Relaxed structures: CdIn2Se4

Hydrostatic pressure was applied to CdIn2Se4. The atoms and the lattice relaxed at each pressure.

CdIn2Se4 (I-42m), relaxed in PBE (VASP):
{"group": "I-42m", "cell": {"a": 5.89, "c": 12.16}, "sites": [["Cd", "2b", 0, 0, 0.5], ["In", "4d", 0, 0.5, 0.25], ["Se", "8i", 0.2252, 0.2252, 0.1172]]}

CdIn2Se4 (I-42m), at 1.5 GPa, relaxed in PBE (VASP):
{"group": "I-42m", "cell": {"a": 5.813, "c": 11.863}, "sites": [["Cd", "2b", 0, 0, 0.5], ["In", "4d", 0, 0.5, 0.25], ["Se", "8i", 0.2194, 0.2194, 0.114]]}

CdIn2Se4 (I-42m), at 3 GPa, relaxed in PBE (VASP):
{"group": "I-42m", "cell": {"a": 5.754, "c": 11.628}, "sites": [["Cd", "2b", 0, 0, 0.5], ["In", "4d", 0, 0.5, 0.25], ["Se", "8i", 0.2153, 0.2153, 0.1115]]}

CdIn2Se4 (I-42m), at 4.5 GPa, relaxed in PBE (VASP):
{"group": "I-42m", "cell": {"a": 5.706, "c": 11.439}, "sites": [["Cd", "2b", 0, 0, 0.5], ["In", "4d", 0, 0.5, 0.25], ["Se", "8i", 0.2122, 0.2122, 0.1096]]}
